Relaxed structures: LaCuO2

In LaCuO2, every Cu atom was replaced by Na or Ag. Each began in the structure of LaCuO2, and the atoms and the lattice relaxed within its symmetry.

LaNaO2 (R-3m), unstable to distortion according to a learned potential, relaxed in PBE (VASP):
{"group": "R-3m", "cell": {"a": 3.777, "c": 19.768}, "sites": [["La", "3b", 0, 0, 0.5], ["Na", "3a", 0, 0, 0], ["O", "6c", 0, 0, 0.1093]]}

LaNaO2 (R-3m), unstable to distortion according to a learned potential, relaxed in LDA (CP2K):
{"group": "R-3m", "cell": {"a": 3.727, "c": 19.392}, "sites": [["La", "3b", 0, 0, 0.5], ["Na", "3a", 0, 0, 0], ["O", "6c", 0, 0, 0.1093]]}

LaNaO2 (R-3m), held on the lattice of LaCuO2, relaxed in PBE (VASP):
{"group": "R-3m", "cell": {"a": 3.86, "c": 17.083}, "sites": [["La", "3b", 0, 0, 0.5], ["Na", "3a", 0, 0, 0], ["O", "6c", 0, 0, 0.1151]]}

LaNaO2 (R-3m), held on the lattice of LaCuO2, relaxed in LDA (CP2K):
{"group": "R-3m", "cell": {"a": 3.816, "c": 16.659}, "sites": [["La", "3b", 0, 0, 0.5], ["Na", "3a", 0, 0, 0], ["O", "6c", 0, 0, 0.1157]]}
